Relaxed structures: KAlSTe

In KAlSTe, a fraction x of the S atoms was replaced by Se. Every composition used one cell of 8 atoms with 2 of these sites, and the atoms and the lattice relaxed.

KAlSTe (I212121), relaxed in HSE06 (VASP):
{"group": "I2_12_12_1", "cell": {"a": 6.934, "b": 7.462, "c": 9.614}, "sites": [["Al", "4c", 0, 0.25, 0.8942], ["K", "4c", 0, 0.25, 0.4297], ["S", "4b", 0.25, 0.1094, 0], ["Te", "4a", 0.1749, 0.5, 0.75]]}

KAlSTe (I212121), relaxed in r2SCAN (VASP):
{"group": "I2_12_12_1", "cell": {"a": 6.931, "b": 7.464, "c": 9.553}, "sites": [["Al", "4c", 0, 0.25, 0.8942], ["K", "4c", 0, 0.25, 0.4337], ["S", "4b", 0.25, 0.108, 0], ["Te", "4a", 0.1776, 0.5, 0.75]]}

KAlSTe (I212121), relaxed in PBEsol+D3(BJ) (SIESTA) (doubtful: it relaxed to a cell whose proportions differ from the given one's by over 8%):
{"group": "I2_12_12_1", "cell": {"a": 6.951, "b": 7.403, "c": 8.896}, "sites": [["Al", "4c", 0, 0.25, 0.8959], ["K", "4c", 0, 0.25, 0.4338], ["S", "4b", 0.25, 0.0952, 0], ["Te", "4a", 0.1884, 0.5, 0.75]]}

K2Al2SeSTe2 (C2), unstable to distortion according to a learned potential, relaxed in PBEsol (VASP):
{"group": "C2", "cell": {"a": 11.517, "b": 7.534, "c": 7.133, "beta": 126.51}, "sites": [["Al", "4c", 0.1082, 0.745, 0.8642], ["K", "4c", 0.0781, 0.2594, 0.3229], ["S", "2a", 0, 0.5991, 0], ["Se", "2b", 0, 0.9002, 0.5], ["Te", "4c", 0.2489, 0.9959, 0.1756]]}

K2Al2SeSTe2 (C2), unstable to distortion according to a learned potential, relaxed in r2SCAN (VASP):
{"group": "C2", "cell": {"a": 11.68, "b": 7.549, "c": 7.122, "beta": 125.9}, "sites": [["Al", "4c", 0.1089, 0.7452, 0.8648], ["K", "4c", 0.0765, 0.2589, 0.3211], ["S", "2a", 0, 0.6036, 0], ["Se", "2b", 0, 0.8969, 0.5], ["Te", "4c", 0.2495, 0.9957, 0.1736]]}

K2Al2SeSTe2 (C2), unstable to distortion according to a learned potential, relaxed in PBEsol+D3(BJ) (SIESTA) (doubtful: it relaxed to a cell whose proportions differ from the given one's by over 8%):
{"group": "C2", "cell": {"a": 11.146, "b": 7.495, "c": 7.145, "beta": 128.16}, "sites": [["Al", "4c", 0.1073, 0.7453, 0.8632], ["K", "4c", 0.0782, 0.2585, 0.3223], ["S", "2a", 0, 0.5912, 0], ["Se", "2b", 0, 0.9096, 0.5], ["Te", "4c", 0.2496, 0.9958, 0.184]]}

KAlSeTe (I212121), relaxed in HSE06 (VASP):
{"group": "I2_12_12_1", "cell": {"a": 7.284, "b": 7.611, "c": 9.528}, "sites": [["Al", "4c", 0, 0.25, 0.8874], ["K", "4c", 0, 0.25, 0.4126], ["Se", "4b", 0.25, 0.1003, 0], ["Te", "4a", 0.1695, 0.5, 0.75]]}

KAlSeTe (I212121), relaxed in PBEsol (VASP):
{"group": "I2_12_12_1", "cell": {"a": 7.31, "b": 7.618, "c": 9.173}, "sites": [["Al", "4c", 0, 0.25, 0.8883], ["K", "4c", 0, 0.25, 0.4126], ["Se", "4b", 0.25, 0.095, 0], ["Te", "4a", 0.1739, 0.5, 0.75]]}
